AuAg3Sn4 (C2/m)

This crystal was derived from AuCu3Sn4 (C2/m; itself made from SnCu by substitution) by replacing Cu by Ag.

We optimised the atoms and lattice with plane-wave PBE, keeping the symmetry. For comparison we relaxed it with the machine-learned potential MACE-MPA-0.

Computing times, on virtual CPUs of a shared Intel Xeon (Granite Rapids) server
Method | k-points | One run
PBE | 10×10×10 | 2.5 min on 4 CPUs
r2SCAN | 10×10×10 | 87 s on 6 CPUs
MACE-MPA-0 | n/a | under 1 s on 1 CPU
One run is the wall time to compute the 8-atom cell from scratch, at fixed geometry with those k-points, plus any analysis of its bands, orbitals and charges, which differs between methods.

The density of states is a broadened average over interpolated bands, and can be 20% or more from the value at the Fermi level itself.

Formation energy (eV/atom): PBE gives −0.037, MACE-MPA-0 gives −0.036
Volume per atom (Å³): PBE gives 23.93, MACE-MPA-0 gives 24.11
Bulk modulus (GPa): MACE-MPA-0 gives 53
Density of states at E_F (states/eV per atom): PBE gives 0.39

It has no band gap in PBE.

At 0 K, MACE-MPA-0 finds no imaginary vibration in a supercell of 16 atoms.

The crystal is monoclinic (C2/m). Its primitive cell in extended XYZ format, in Å:
8
Lattice="0 4.4049 0 -2.3785 -2.2024 -6.409 -6.8417 2.2024 -0.1609" pbc="T T T"
Ag 0 0 0
Ag -6.934 0 -4.949
Ag -2.286 4.405 -1.621
Sn -2.011 0 -4.536
Sn -4.971 2.202 -5.097
Sn -4.249 2.202 -1.473
Sn -7.209 4.405 -2.034
Au -4.61 0 -3.285